Relaxed structures: LiNbO3

Hydrostatic pressure was applied to LiNbO3. The atoms and the lattice relaxed at each pressure.

LiNbO3 (R-3c), at 2.5 GPa, relaxed in PBEsol (VASP):
{"group": "R-3c", "cell": {"a": 5.156, "c": 13.567}, "sites": [["Li", "6a", 0, 0, 0.25], ["Nb", "6b", 0, 0, 0], ["O", "18e", 0, 0.3774, 0.25]]}

LiNbO3 (R-3c), at 5 GPa, relaxed in PBEsol (VASP):
{"group": "R-3c", "cell": {"a": 5.132, "c": 13.5}, "sites": [["Li", "6a", 0, 0, 0.25], ["Nb", "6b", 0, 0, 0], ["O", "18e", 0, 0.375, 0.25]]}

LiNbO3 (R-3c), at 10 GPa, relaxed in PBEsol (VASP):
{"group": "R-3c", "cell": {"a": 5.089, "c": 13.368}, "sites": [["Li", "6a", 0, 0, 0.25], ["Nb", "6b", 0, 0, 0], ["O", "18e", 0, 0.3708, 0.25]]}
